Relaxed structures from a DFT study of interstitial P in WO3 (P21/c)

They can include metastable forms and reference structures, such as a clean host or a free molecule. Learned potentials proposed many of the starting structures, and made any amorphous part.

A periodic cell (O48PW16, charge +3), relaxed in r2SCAN:
65
Lattice="0 -10.3897 0 10.5708 0 0.0118 5.0934 -5.1948 7.7434" pbc="T T T"
O 1.101 -8.594 0.047
O 3.971 -6.732 0.064
O 4.052 -1.623 0.089
O 9.265 -1.545 0.077
P 0.661 -7.042 0.311
O 2.369 -10.669 1.585
O 7.703 -5.44 1.56
O 4.992 -10.167 1.71
W 6.431 -9.058 1.692
O 5.054 -4.961 1.75
W 6.537 -3.977 1.691
W 1.139 -3.84 1.699
O 7.668 -10.582 1.799
O 10.283 -10.136 1.81
O 10.26 -4.938 1.756
O 10.827 -7.4 1.906
O 2.444 -5.334 1.851
W 1.296 -9.339 1.954
O 2.795 -8.025 2.136
O 8.135 -7.991 2.146
O 5.489 -7.525 2.08
O 2.845 -2.808 2.135
O 10.775 -2.313 2.092
W 3.997 -1.447 2.118
W 9.059 -11.711 2.194
W 3.802 -6.51 2.204
W 9.08 -6.485 2.247
O 8.11 -2.869 2.157
O 5.535 -2.373 2.259
O 3.759 -11.325 3.849
O 11.82 -9.373 3.833
O 6.528 -9.29 3.815
O 6.631 -4.29 3.792
O 11.786 -4.122 3.833
O 9.17 -11.448 3.925
O 3.913 -6.28 3.941
O 9.087 -6.149 3.944
O 4.924 -13.213 5.369
W 6.423 -3.795 5.47
O 7.585 -12.794 5.597
O 12.872 -12.766 5.632
W 6.621 -9.076 5.556
O 10.153 -7.991 5.565
O 12.844 -7.596 5.631
O 7.588 -7.528 5.621
W 11.877 -3.92 5.576
O 10.216 -13.234 5.676
W 11.652 -8.924 5.674
O 4.932 -8.038 5.684
W 14.351 -11.507 5.796
O 5.35 -10.616 5.836
O 10.656 -10.585 6.032
O 7.987 -10.206 5.957
O 5.385 -5.38 6.049
O 10.619 -5.414 6.003
O 13.262 -5.045 5.963
W 9.234 -11.749 6.067
O 13.257 -10.163 6.138
W 14.556 -6.529 6.085
W 9.061 -6.327 6.126
O 7.942 -4.944 6.214
O 14.732 -12.111 7.644
O 11.711 -14.045 7.702
O 6.415 -8.87 7.702
O 11.632 -8.75 7.704

A periodic cell (O48PW16, charge +5), relaxed in r2SCAN:
65
Lattice="0 -10.3897 0 10.5708 0 0.0118 5.0934 -5.1948 7.7434" pbc="T T T"
O 4.031 -6.883 0.03
O 10.087 -6.472 0.032
O 4.289 -1.444 0.154
O 1.345 -8.257 0.261
P 0.775 -6.921 0.8
O 1.825 -5.846 1.172
O 2.371 -10.709 1.594
O 7.663 -10.631 1.596
W 6.724 -9.061 1.645
O 7.556 -5.427 1.584
O 4.878 -4.957 1.587
W 1.232 -3.74 1.646
O 10.294 -10.155 1.679
O 8.169 -7.939 1.741
W 6.362 -3.975 1.677
O 2.83 -2.914 1.813
W 11.845 -9.391 2.047
W 9.066 -11.792 2.148
O 5.034 -10.173 2.076
O 10.773 -2.335 2.131
W 4.055 -11.665 2.161
O 5.518 -7.56 2.232
O 10.736 -7.423 2.177
W 3.959 -6.718 2.15
O 10.14 -4.876 2.167
O 8.046 -2.859 2.159
O 2.846 -8.116 2.309
W 9.015 -6.271 2.329
O 5.446 -2.422 2.348
O 9.127 -11.357 3.834
O 6.882 -9.166 3.768
O 3.82 -6.083 3.78
O 6.527 -4.337 3.752
O 12.061 -4.122 3.764
O 3.54 -11.567 3.918
O 11.793 -9.514 3.861
O 8.711 -6.3 4.023
O 10.416 -13.07 5.42
O 5.07 -7.861 5.37
W 6.497 -3.824 5.436
O 5.084 -13.134 5.525
O 7.769 -12.918 5.479
O 5.338 -10.538 5.516
W 6.427 -9.064 5.46
O 12.98 -7.69 5.545
W 11.696 -3.944 5.48
O 10.277 -7.909 5.554
W 11.7 -8.927 5.713
O 10.546 -5.358 5.711
W 14.326 -11.623 5.847
O 13.05 -12.893 5.974
O 7.687 -7.663 5.995
W 9.153 -11.615 6.065
O 10.643 -10.538 6.066
O 7.928 -10.298 6.073
W 14.478 -6.385 6.061
O 5.368 -5.293 6.09
O 13.214 -5.095 6.07
O 13.29 -10.238 6.214
W 8.982 -6.399 6.188
O 7.899 -4.982 6.316
O 11.451 -14.137 7.693
O 6.081 -8.911 7.662
O 11.623 -8.687 7.711
O 14.426 -6.848 7.751

A periodic cell (O48PW16, charge +4, atomic moments summing to 0.7 μB), relaxed in r2SCAN:
65
Lattice="0 -10.3897 0 10.5708 0 0.0118 5.0934 -5.1948 7.7434" pbc="T T T"
O 1.137 -8.546 0.011
O 3.975 -6.769 0.05
O 4.074 -1.638 0.089
O 9.293 -1.547 0.068
P 0.467 -7.199 0.382
O 2.366 -10.695 1.569
O 7.657 -5.422 1.566
O 4.989 -10.161 1.703
W 6.441 -9.071 1.69
O 10.259 -4.969 1.746
O 5.031 -4.937 1.747
W 1.147 -3.862 1.695
W 6.502 -3.94 1.723
O 7.685 -10.563 1.788
O 10.306 -10.111 1.787
O 2.405 -5.393 1.768
O 10.813 -7.421 1.941
W 3.992 -1.45 2.045
W 11.905 -9.374 2.079
O 5.48 -7.523 2.086
O 2.864 -2.824 2.136
O 8.108 -2.849 2.148
O 10.782 -2.334 2.095
W 9.081 -11.707 2.184
O 2.787 -8.051 2.151
O 8.13 -7.964 2.168
W 3.809 -6.53 2.189
W 9.011 -6.424 2.273
O 5.537 -2.343 2.294
O 3.734 -11.26 3.821
O 6.534 -9.31 3.821
O 6.627 -4.284 3.774
O 11.829 -4.142 3.831
O 9.201 -11.43 3.908
O 11.858 -9.458 3.884
O 3.888 -6.256 3.915
O 9.026 -6.086 3.969
O 4.939 -13.188 5.356
O 10.174 -7.974 5.532
W 6.425 -3.782 5.452
O 10.251 -13.221 5.647
O 7.608 -12.803 5.565
O 12.915 -12.769 5.639
W 6.63 -9.089 5.557
O 12.863 -7.603 5.63
O 7.605 -7.54 5.631
W 11.896 -3.924 5.572
W 3.775 -11.476 5.665
O 4.949 -8.032 5.66
W 11.653 -8.911 5.75
O 5.369 -10.63 5.887
O 7.997 -10.222 5.963
O 5.388 -5.359 6.041
O 10.607 -5.402 5.982
O 13.261 -5.054 5.981
W 9.251 -11.752 6.059
O 10.664 -10.572 6.067
W 4.002 -6.531 6.068
W 9.051 -6.311 6.109
O 13.276 -10.159 6.157
O 7.935 -4.942 6.242
O 11.71 -14.043 7.705
O 14.68 -12.124 7.669
O 6.41 -8.869 7.704
O 11.615 -8.702 7.723

A periodic cell (O120PW40, charge +3), relaxed in r2SCAN:
161
Lattice="5.0934 -10.3897 7.7434 -10.3788 -5.1948 -7.7494 5.4774 -10.3897 -7.7316" pbc="T T T"
W -3.644 -14.413 -13.822
O -3.65 -14.585 -11.677
O -1.066 -16.591 -11.566
O -6.3 -11.383 -11.58
W -3.752 -14.193 -9.967
O -0.007 -18.405 -9.942
O -2.595 -18.009 -9.913
O -5.272 -13.203 -9.941
O 0.017 -13.228 -9.895
O -2.589 -12.795 -9.899
W 1.533 -14.197 -9.763
O -4.828 -15.806 -9.475
O 0.455 -15.827 -9.47
W -1.056 -21.988 -9.393
O -2.212 -20.6 -9.414
W -1.108 -16.799 -9.409
O -2.233 -15.39 -9.424
W -6.333 -11.585 -9.411
W -1.08 -11.581 -9.414
O -4.799 -10.603 -9.448
O -7.495 -10.198 -9.44
O -2.21 -10.193 -9.426
O 1.468 -19.138 -7.789
O -3.822 -13.974 -7.791
O 1.492 -13.998 -7.791
O -3.798 -8.77 -7.799
O -1.088 -22.41 -7.69
O -1.134 -17.185 -7.694
O -6.39 -12.002 -7.706
O -1.09 -12.01 -7.689
O 4.187 -12.025 -7.696
O -6.391 -6.818 -7.685
O 2.568 -20.984 -6.076
O -0.075 -20.559 -6.05
W 1.315 -19.403 -6.063
O 2.587 -15.838 -6.088
W -3.929 -14.305 -6.077
O -2.689 -10.598 -6.091
O 2.614 -10.63 -6.065
O -5.375 -10.174 -6.052
W -3.835 -9.191 -6.096
W 1.484 -9.22 -6.082
O -7.974 -5.428 -6.071
O -2.71 -15.772 -6.037
O -0.078 -15.362 -6.023
O 5.171 -15.39 -6.046
W 1.468 -14.443 -6.038
O -0.067 -10.185 -6.04
O 5.207 -10.196 -6.02
O -5.395 -4.988 -5.987
W -1.145 -11.818 -5.652
O 3.038 -23.593 -5.624
O 0.415 -23.163 -5.557
O -2.31 -18.402 -5.555
O 2.995 -18.427 -5.577
O 0.354 -17.917 -5.595
O -2.286 -13.203 -5.62
O 2.99 -13.227 -5.59
O -4.906 -12.756 -5.567
O -7.599 -8.053 -5.56
O -2.284 -8.023 -5.579
O 3.015 -8.023 -5.577
O -4.915 -7.588 -5.56
W -1.13 -22.203 -5.538
W 3.924 -22.029 -5.544
W 4.145 -17.02 -5.526
W -1.316 -16.906 -5.542
O 0.376 -12.782 -5.546
O 5.673 -12.791 -5.549
W 4.126 -11.81 -5.532
W -6.486 -11.733 -5.544
O 0.43 -7.603 -5.535
W -6.48 -6.652 -5.533
W -1.096 -6.656 -5.541
O 1.493 -14.669 -3.955
O 1.415 -19.786 -3.931
O -3.84 -14.578 -3.918
O 6.684 -14.634 -3.905
O -1.3 -11.361 -3.876
O -3.862 -9.424 -3.919
O 1.458 -9.407 -3.933
O -3.884 -4.2 -3.925
O 4.027 -21.786 -3.821
O -1.258 -16.558 -3.829
O 4.044 -16.591 -3.826
O -6.511 -11.359 -3.835
O 4.042 -11.422 -3.825
O -1.216 -6.21 -3.847
O -0.136 -13.23 -2.323
W 1.331 -19.377 -2.22
W 6.649 -19.389 -2.204
O -0.188 -18.391 -2.203
O 5.114 -18.409 -2.171
O -2.784 -17.999 -2.17
O 2.505 -17.997 -2.169
O 7.808 -18.002 -2.163
W 1.357 -14.251 -2.249
W -3.949 -14.212 -2.204
W 6.625 -14.221 -2.199
O -5.451 -13.203 -2.204
O 5.109 -13.215 -2.171
W -3.973 -8.99 -2.22
W 1.401 -8.997 -2.226
O -0.154 -8.025 -2.176
O -2.772 -7.634 -2.176
O 2.522 -7.592 -2.185
W 1.348 -3.821 -2.217
O -0.184 -2.833 -2.186
O -2.766 -12.809 -2.121
O 2.511 -12.849 -2.135
O -2.797 -2.438 -2.149
W -1.282 -11.551 -1.969
O 0.274 -10.638 -1.849
O 5.553 -21.019 -1.727
O 8.164 -20.619 -1.696
W -1.271 -16.8 -1.65
O -4.995 -15.816 -1.715
O 0.274 -15.809 -1.703
O 5.553 -15.817 -1.688
O -2.41 -15.4 -1.674
W 4.035 -11.618 -1.66
O -4.992 -10.617 -1.7
O 2.873 -10.22 -1.701
W -1.235 -6.443 -1.675
O 0.274 -5.424 -1.705
O -2.421 -5.041 -1.722
W 4.028 -16.814 -1.641
O 2.86 -15.419 -1.617
O -2.393 -10.21 -1.639
O -4 -13.995 -0.054
O -0.956 -12.137 -0.082
O 1.324 -8.833 -0.051
O 6.608 -19.199 -0.046
O 6.589 -13.997 -0.037
O 1.1 -13.827 0.036
O -1.293 -6.828 0.037
O 1.293 -3.605 -0.045
O 4.005 -17.243 0.064
O 3.99 -11.995 0.057
P 0.653 -12.282 0.328
O 2.373 -15.861 1.64
O 7.701 -15.809 1.687
O 4.991 -15.398 1.686
W 6.538 -14.431 1.664
O -0.273 -10.168 1.708
O 5.014 -10.191 1.719
W 1.287 -9.185 1.672
O 2.385 -5.416 1.691
W 1.21 -4.004 1.658
O 2.447 -10.572 1.752
O 0.256 -12.643 1.905
W 1.261 -14.546 1.984
O 2.787 -13.227 2.128
O 5.478 -12.799 2.178
W 3.948 -11.83 2.21
O 2.797 -7.986 2.173
O 0.208 -7.581 2.18
O 6.504 -14.623 3.821
O 1.224 -9.399 3.819
O 3.868 -11.446 3.923
W 3.858 -11.609 6.073

A periodic cell (O120PW40, charge +5), relaxed in r2SCAN:
161
Lattice="5.0934 -10.3897 7.7434 -10.3788 -5.1948 -7.7494 5.4774 -10.3897 -7.7316" pbc="T T T"
W -3.7 -14.349 -13.802
O -3.566 -14.503 -11.664
O -1.064 -16.549 -11.569
O -6.339 -11.416 -11.584
O 0.042 -18.38 -9.944
O -2.565 -18.002 -9.888
W -3.743 -14.182 -9.942
O -5.256 -13.198 -9.946
O 0.017 -13.215 -9.926
W 1.512 -14.188 -9.723
O -2.592 -12.786 -9.745
O -4.795 -15.816 -9.523
O -4.764 -10.604 -9.504
W -1.032 -21.965 -9.397
O -2.191 -20.586 -9.42
W -1.104 -16.801 -9.377
O 0.47 -15.814 -9.435
O -2.21 -15.385 -9.397
W -6.322 -11.566 -9.411
W -1.083 -11.55 -9.428
O -7.459 -10.173 -9.428
O -2.189 -10.158 -9.361
O 1.44 -19.139 -7.783
O -3.883 -14.037 -7.768
O 1.429 -13.934 -7.771
O -3.849 -8.79 -7.757
O -1.02 -22.361 -7.689
O -1.133 -17.177 -7.663
O -6.32 -11.951 -7.695
O -1.001 -11.952 -7.666
O 4.246 -11.976 -7.73
O -6.394 -6.81 -7.668
O 2.495 -20.981 -6.081
W 1.282 -19.367 -6.052
W -4.003 -14.336 -6.053
O 2.622 -10.648 -6.081
W 1.486 -9.234 -6.084
O -0.114 -20.509 -5.997
O -2.794 -15.82 -5.992
O 2.502 -15.777 -6.034
O -0.141 -15.313 -6.012
O 5.172 -15.345 -6.037
W 1.274 -14.223 -5.997
O -2.71 -10.612 -6.034
O -5.364 -10.171 -5.965
W -3.971 -9.036 -6.029
O -7.994 -5.408 -6.046
O -5.363 -4.949 -6.037
O -0.059 -10.178 -5.931
O 5.201 -10.166 -5.94
O 3.064 -23.581 -5.771
O -2.278 -13.231 -5.697
W -1.343 -11.712 -5.742
O 3.062 -8.04 -5.651
O 2.993 -18.406 -5.596
O 0.355 -17.864 -5.585
W 3.891 -16.834 -5.56
O 3.01 -13.245 -5.616
O -4.916 -12.762 -5.571
O 5.7 -12.76 -5.565
W -6.544 -11.786 -5.579
O -2.246 -8.062 -5.608
O -7.566 -8.035 -5.555
O -4.903 -7.513 -5.561
O 0.454 -23.117 -5.547
W -1.138 -22.193 -5.548
W 3.843 -21.984 -5.509
O -2.285 -18.429 -5.537
W -1.349 -16.9 -5.522
O 0.385 -12.719 -5.518
W 4.112 -11.821 -5.529
O 0.469 -7.594 -5.526
W -1.076 -6.682 -5.536
W -6.58 -6.547 -5.542
O 1.448 -19.735 -3.927
O 1.443 -14.608 -3.917
O 6.713 -14.602 -3.913
O -3.768 -14.476 -3.914
O -6.593 -11.461 -3.862
O -3.799 -9.38 -3.913
O 1.559 -9.339 -3.925
O -3.855 -4.304 -3.874
O 3.815 -21.834 -3.769
O -1.256 -16.541 -3.81
O 3.966 -16.533 -3.834
O -1.339 -11.442 -3.836
O 4.016 -11.449 -3.82
O -1.236 -6.218 -3.849
W 1.333 -19.368 -2.211
W 6.676 -19.384 -2.239
O -0.163 -18.365 -2.19
O 5.15 -18.385 -2.24
O -2.76 -17.989 -2.155
W -3.92 -14.18 -2.185
W 1.391 -14.241 -2.209
W 6.631 -14.212 -2.203
O -5.413 -13.17 -2.214
O 5.13 -13.207 -2.178
W -3.931 -8.975 -2.201
W 1.392 -8.963 -2.219
O -0.143 -7.996 -2.226
W 1.364 -3.801 -2.221
O -0.161 -2.804 -2.248
O 2.527 -17.989 -2.116
O 7.824 -18.003 -2.095
O -0.124 -13.233 -2.125
O 2.526 -12.826 -2.1
O -2.742 -7.613 -2.131
O 2.539 -7.575 -2.079
O -2.79 -2.442 -2.144
W -1.206 -11.544 -2.017
O -2.701 -12.809 -1.913
O 0.358 -10.637 -1.921
O 5.556 -21.018 -1.848
O -4.994 -15.793 -1.832
O -4.968 -10.606 -1.758
O 8.161 -20.611 -1.698
O 5.568 -15.806 -1.723
W 4.049 -11.592 -1.658
W -1.229 -6.397 -1.664
O 0.3 -5.404 -1.717
O -2.4 -5.007 -1.681
W -1.255 -16.777 -1.627
W 4.043 -16.814 -1.643
O 0.296 -15.773 -1.621
O -2.404 -15.399 -1.646
O 2.872 -15.398 -1.575
O -2.322 -10.207 -1.628
O 2.911 -10.197 -1.635
O 6.54 -19.262 -0.059
O -4.09 -14.051 -0.049
O 6.587 -13.993 -0.008
O 1.122 -8.785 -0.037
O 1.303 -3.6 -0.042
O 4.069 -17.235 0.058
O 4.077 -12.019 0.071
O -1.287 -6.775 0.052
O -0.603 -11.79 0.156
O 1.289 -13.505 0.257
P 0.76 -12.153 0.824
O 1.825 -11.08 1.065
O 2.38 -15.912 1.628
O 7.693 -15.852 1.657
O 5.001 -15.388 1.721
W 6.563 -14.465 1.681
O 4.878 -10.162 1.73
W 1.036 -8.935 1.713
O 2.387 -5.437 1.697
W 1.2 -3.98 1.664
O -0.406 -10.025 1.981
O 2.815 -8.115 2.039
W 1.311 -14.593 2.067
O 0.182 -7.448 2.149
O 2.884 -13.338 2.23
O 0.258 -12.62 2.242
W 4.001 -11.918 2.161
O 5.532 -12.775 2.285
O 6.56 -14.633 3.823
O 3.759 -11.381 3.822
O 1.362 -9.369 3.765
W 3.86 -11.597 6.032

A periodic cell (O120PW40, charge +4, atomic moments summing to 0.7 μB), relaxed in r2SCAN:
161
Lattice="5.0934 -10.3897 7.7434 -10.3788 -5.1948 -7.7494 5.4774 -10.3897 -7.7316" pbc="T T T"
W -3.638 -14.411 -13.825
O -3.657 -14.593 -11.678
O -1.045 -16.591 -11.563
O -6.3 -11.399 -11.578
W -3.749 -14.203 -9.97
O -0.007 -18.402 -9.936
O -2.597 -18.014 -9.909
O -5.267 -13.209 -9.939
O 0.032 -13.23 -9.929
O -2.58 -12.807 -9.912
W 1.539 -14.19 -9.632
O -4.826 -15.811 -9.462
W -1.074 -11.586 -9.456
W -1.053 -21.985 -9.39
O -2.219 -20.611 -9.413
W -1.109 -16.804 -9.4
O 0.445 -15.818 -9.419
O -2.241 -15.398 -9.419
W -6.337 -11.601 -9.411
O -4.806 -10.608 -9.448
O -7.505 -10.22 -9.442
O -2.209 -10.216 -9.406
O 1.45 -19.134 -7.783
O -3.832 -13.963 -7.785
O 1.486 -13.94 -7.756
O -3.802 -8.784 -7.796
O -1.092 -22.414 -7.69
O -1.155 -17.194 -7.686
O -1.078 -12.064 -7.703
O -6.395 -12.011 -7.704
O 4.2 -12.026 -7.701
O -6.383 -6.81 -7.688
O 2.517 -20.982 -6.058
W 1.276 -19.373 -6.056
O 2.586 -15.835 -6.102
W -3.969 -14.285 -6.072
O -2.683 -10.608 -6.104
O 2.624 -10.634 -6.074
O -0.055 -10.197 -6.068
W -3.84 -9.196 -6.09
W 1.491 -9.22 -6.09
O -7.951 -5.407 -6.069
O -0.098 -20.547 -6.04
O -2.738 -15.768 -6.036
O -0.083 -15.36 -6.031
O 5.185 -15.4 -6.04
W 1.464 -14.462 -5.976
O -5.368 -10.191 -6.046
O 5.219 -10.195 -6.031
O -5.354 -4.968 -5.996
W -1.145 -11.837 -5.772
O 3.044 -23.571 -5.601
O 0.426 -23.158 -5.561
O 2.977 -18.424 -5.581
O 0.33 -17.895 -5.589
O -2.294 -13.202 -5.615
O 2.994 -13.223 -5.575
O -4.924 -12.757 -5.569
O 5.674 -12.788 -5.552
O -2.261 -8.056 -5.572
O -7.589 -8.032 -5.574
O 3.027 -8.039 -5.576
O -4.898 -7.587 -5.562
W -1.126 -22.211 -5.537
W 3.873 -21.981 -5.523
O -2.328 -18.408 -5.545
W 4.152 -17.038 -5.529
W -1.365 -16.898 -5.547
O 0.371 -12.781 -5.528
W 4.119 -11.802 -5.532
W -6.526 -11.723 -5.55
O 0.452 -7.617 -5.526
W -1.085 -6.685 -5.526
W -6.462 -6.635 -5.533
O 1.494 -14.688 -3.97
O 1.411 -19.784 -3.928
O -3.847 -14.571 -3.922
O 6.693 -14.633 -3.911
O -1.286 -11.304 -3.915
O -3.865 -9.424 -3.919
O 1.446 -9.435 -3.93
O -3.838 -4.289 -3.855
O 4.015 -21.733 -3.799
O 4.031 -16.596 -3.833
O -1.279 -16.544 -3.834
O -6.529 -11.368 -3.838
O 4.048 -11.407 -3.828
O -1.206 -6.23 -3.833
W 1.362 -14.256 -2.254
O -0.126 -13.224 -2.339
W 1.319 -19.382 -2.214
W 6.662 -19.395 -2.213
O -0.183 -18.387 -2.213
O 5.131 -18.41 -2.181
O -2.771 -18.011 -2.17
O 2.516 -18.019 -2.159
O 7.823 -18.017 -2.182
W -3.945 -14.212 -2.205
W 6.623 -14.223 -2.205
O -5.434 -13.194 -2.207
O 5.106 -13.221 -2.19
O 2.516 -12.861 -2.161
W -3.972 -8.989 -2.219
W 1.389 -9.019 -2.225
O -0.16 -8.041 -2.177
O -2.776 -7.63 -2.169
O 2.522 -7.623 -2.181
W 1.353 -3.83 -2.219
O -0.173 -2.83 -2.197
O -2.736 -12.811 -2.129
W -1.284 -11.527 -2.116
O -2.784 -2.447 -2.148
O 0.287 -10.664 -1.78
O 5.552 -21.025 -1.715
O 8.166 -20.628 -1.695
W -1.276 -16.798 -1.652
O -4.994 -15.81 -1.735
O 0.275 -15.803 -1.717
O 5.546 -15.819 -1.701
O -2.411 -15.4 -1.669
W 4.043 -11.625 -1.665
O -4.994 -10.614 -1.697
O -2.385 -10.206 -1.669
O 2.867 -10.239 -1.685
W -1.233 -6.454 -1.664
O 0.268 -5.425 -1.703
O -2.423 -5.05 -1.678
W 4.029 -16.825 -1.639
O 2.854 -15.427 -1.619
O 6.62 -19.2 -0.053
O -3.985 -13.993 -0.057
O -1.01 -12.173 -0.07
O 6.585 -14.012 -0.036
O 1.117 -13.806 -0.013
O 3.987 -12.03 0.048
O 1.31 -8.827 -0.043
O -1.28 -6.844 0.048
O 1.289 -3.606 -0.044
O 4.021 -17.252 0.064
P 0.449 -12.466 0.379
O 2.393 -15.912 1.663
O 7.698 -15.826 1.684
O 4.992 -15.417 1.694
W 6.536 -14.454 1.662
O 2.401 -10.639 1.674
O -0.285 -10.205 1.687
O 4.984 -10.196 1.711
W 1.289 -9.207 1.668
O 2.388 -5.414 1.697
W 1.2 -3.979 1.663
O 0.248 -12.678 1.928
W 1.325 -14.598 2.118
O 2.772 -13.257 2.126
O 5.461 -12.813 2.186
W 3.947 -11.839 2.193
O 2.791 -8.018 2.168
O 0.199 -7.612 2.205
O 6.508 -14.632 3.819
O 1.229 -9.442 3.814
O 3.847 -11.443 3.9
W 3.863 -11.617 6.068

A periodic cell (O120PW40, charge +3), relaxed in r2SCAN:
161
Lattice="5.0934 -10.3897 7.7434 -10.3788 -5.1948 -7.7494 5.4774 -10.3897 -7.7316" pbc="T T T"
W -3.621 -14.522 -13.796
O -3.719 -14.561 -11.696
O -0.944 -16.595 -11.565
O -6.279 -11.396 -11.617
W -3.749 -14.213 -9.961
O 0.03 -18.408 -9.854
O -2.578 -18.007 -9.94
W 1.55 -14.224 -9.949
O -5.275 -13.222 -9.903
O 0.021 -13.234 -9.904
O -2.591 -12.827 -9.917
O -2.249 -20.607 -9.455
O -4.831 -15.815 -9.454
O -2.231 -15.421 -9.478
O -4.816 -10.624 -9.463
O -7.507 -10.223 -9.492
O -2.219 -10.235 -9.473
W -1.1 -22.002 -9.44
W -1.061 -16.812 -9.388
O 0.461 -15.814 -9.402
W -6.344 -11.611 -9.423
W -1.059 -11.629 -9.407
O -3.785 -13.988 -7.79
O 1.529 -14.013 -7.773
O -3.748 -8.832 -7.791
O -1.192 -22.416 -7.716
O 1.62 -19.144 -7.72
O -1.176 -17.194 -7.674
O -6.428 -11.988 -7.708
O -1.121 -12.025 -7.693
O 4.164 -12.019 -7.673
O -6.394 -6.808 -7.689
P 1.217 -21.891 -6.814
O 0.132 -20.767 -6.251
O -0.093 -15.406 -6.073
W 1.414 -14.415 -6.071
W -3.959 -14.235 -6.065
O -0.092 -10.204 -6.064
W -3.827 -9.248 -6.084
W 1.424 -9.229 -6.08
O 2.437 -21.151 -5.99
W 1.561 -19.202 -5.956
O -2.761 -15.796 -5.982
O 2.593 -15.844 -6.022
O 5.231 -15.299 -6.029
O -2.688 -10.648 -6.032
O 2.584 -10.646 -6.041
O -5.381 -10.17 -6.048
O 5.176 -10.174 -6.017
O -7.979 -5.527 -5.996
O 0.574 -23.021 -5.778
O 3.064 -23.679 -5.6
W -1.379 -22.105 -5.584
O 0.344 -17.954 -5.613
W -1.373 -16.879 -5.563
W 4.249 -16.742 -5.561
O -2.287 -13.245 -5.577
O 0.405 -12.799 -5.578
O -4.92 -12.718 -5.626
O 5.693 -12.745 -5.581
W -6.584 -11.737 -5.575
O -7.49 -8.036 -5.584
O -2.258 -8.047 -5.563
O -4.835 -7.573 -5.582
O 0.441 -7.589 -5.566
O -2.308 -18.429 -5.548
O 3.1 -18.408 -5.53
O 3.006 -13.256 -5.548
W -1.154 -11.834 -5.541
W 4.068 -11.81 -5.534
O 3.049 -8.078 -5.539
W -1.127 -6.653 -5.534
W -6.29 -6.521 -5.548
O 1.379 -19.776 -3.95
O -3.919 -14.57 -3.935
O 1.394 -14.635 -3.929
O 6.693 -14.588 -3.931
O -6.546 -11.398 -3.854
O -3.882 -9.401 -3.918
O 1.401 -9.432 -3.939
O -3.875 -4.248 -3.928
O 4.087 -21.833 -3.83
O -1.225 -16.581 -3.843
O 4.13 -16.523 -3.831
O -1.203 -11.433 -3.835
O 4.05 -11.409 -3.829
O -1.183 -6.215 -3.836
W 1.361 -19.405 -2.21
W 6.627 -19.424 -2.216
O -0.163 -18.417 -2.162
O 5.109 -18.415 -2.174
O -2.763 -18.022 -2.206
O 2.523 -18.019 -2.192
O 7.784 -18.027 -2.202
W -3.94 -14.216 -2.211
W 1.358 -14.228 -2.218
W 6.633 -14.196 -2.217
O -0.167 -13.23 -2.156
O 5.103 -13.212 -2.164
O -2.768 -12.836 -2.157
O 2.512 -12.829 -2.186
W -3.919 -9.016 -2.206
W 1.356 -9.018 -2.23
O -0.169 -8.021 -2.176
O -2.761 -7.625 -2.174
O 2.513 -7.627 -2.2
W 1.35 -3.818 -2.233
O -0.176 -2.825 -2.17
O -2.774 -2.437 -2.189
O -5.455 -13.209 -2.143
O 5.556 -21.019 -1.693
O 8.149 -20.62 -1.692
W -1.248 -16.815 -1.664
O -5.023 -15.826 -1.724
O 0.277 -15.819 -1.692
O 5.561 -15.806 -1.685
O -2.413 -15.438 -1.74
O 2.873 -15.432 -1.694
W -1.245 -11.627 -1.663
W 4.02 -11.614 -1.66
O -5.064 -10.599 -1.721
O 0.265 -10.621 -1.714
O -2.426 -10.245 -1.707
O 2.86 -10.22 -1.701
W -1.238 -6.419 -1.659
O 0.282 -5.41 -1.683
O -2.407 -5.036 -1.707
W 4.049 -16.812 -1.647
O 6.612 -19.199 -0.037
O -3.916 -14.137 -0.04
O 1.363 -13.995 -0.031
O 6.599 -13.964 -0.038
O 1.283 -8.806 -0.042
O 1.378 -3.539 -0.041
O 3.997 -17.225 0.06
O -1.292 -12.007 0.061
O 3.942 -12.003 0.055
O -1.291 -6.805 0.06
O 2.427 -15.833 1.69
O 5.02 -15.38 1.681
O -0.264 -15.344 1.694
W 1.359 -14.391 1.672
W 6.402 -14.224 1.683
O 2.348 -10.612 1.72
O -0.342 -10.172 1.683
O 4.98 -10.149 1.687
W 1.144 -9.135 1.669
O 2.357 -5.417 1.697
W 1.39 -3.792 1.685
O 7.688 -15.778 1.751
O 5.459 -12.713 2.125
O 2.835 -13.227 2.194
O 0.264 -12.774 2.186
W -1.289 -11.876 2.204
W 3.812 -11.678 2.186
O 2.796 -8.039 2.157
O 0.216 -7.542 2.158
O 6.462 -14.595 3.797
O 1.184 -9.433 3.801
O 3.854 -11.365 3.9
W 3.834 -11.621 6.09
